Relaxed structures: Mg5S4Se

The amount of P in Mg5S4Se was varied, by putting it in place of one S atom (site 2 of 2) in cells of 20 and 10 atoms. In each cell the atoms and the lattice relaxed.

Mg5S4Se (I-4m2), relaxed in PBEsol (VASP):
{"group": "I-4m2", "cell": {"a": 4.039, "c": 28.465}, "sites": [["Mg", "2b", 0, 0, 0.5], ["Mg", "4e", 0, 0, 0.0976], ["Mg", "4e", 0, 0, 0.3045], ["S", "4f", 0, 0.5, 0.0488], ["S", "4f", 0, 0.5, 0.6464], ["Se", "2c", 0, 0.5, 0.25]]}

P substituting for S (site 2 of 2) in Mg5S4Se (I-4m2), 12.5% P, spin-polarized, relaxed in PBEsol (VASP):
20
Lattice="4.044 4.0441 0 4.0557 -4.0558 0 -2.022 -2.022 -14.3409" pbc="T T T"
P 0.003 -2.025 -12.939
S 4.053 -2.031 -12.942
Mg 2.073 -2.033 -11.495
Mg 6.032 -2.028 -11.495
S 2.031 -4.053 -10.089
S 2.025 -0.003 -10.099
Mg 0.003 -0.013 -8.701
Mg 4.047 0.007 -8.701
Se 4.053 -2.031 -7.166
Se 4.047 2.019 -7.143
Mg 2.035 -2.035 -5.608
Mg 6.07 -2.027 -5.608
S 2.025 -0.003 -4.228
S 6.075 -0.009 -4.206
Mg 0.012 -0.003 -2.83
Mg 4.038 -0.003 -2.83
S 4.053 -2.031 -1.452
S 4.047 2.019 -1.442
Mg 6.072 -1.99 -0.048
Mg 6.077 1.972 -0.048

P substituting for S (site 2 of 2) in Mg5S4Se (I-4m2), 25% P, spin-polarized, relaxed in PBEsol (VASP):
10
Lattice="0 -3.921 0 -3.9205 0 0 1.9603 -1.9605 -15.3364" pbc="T T T"
P 0 -1.961 -13.835
Mg -1.96 -1.961 -12.136
S -1.96 -3.921 -10.676
Mg 0 -3.921 -9.218
Se 0 -1.961 -7.616
Mg -1.96 -1.961 -6.013
S -1.96 -3.921 -4.558
Mg 0 -3.921 -3.108
S 0 -1.961 -1.657
Mg -1.96 -1.961 -0.197
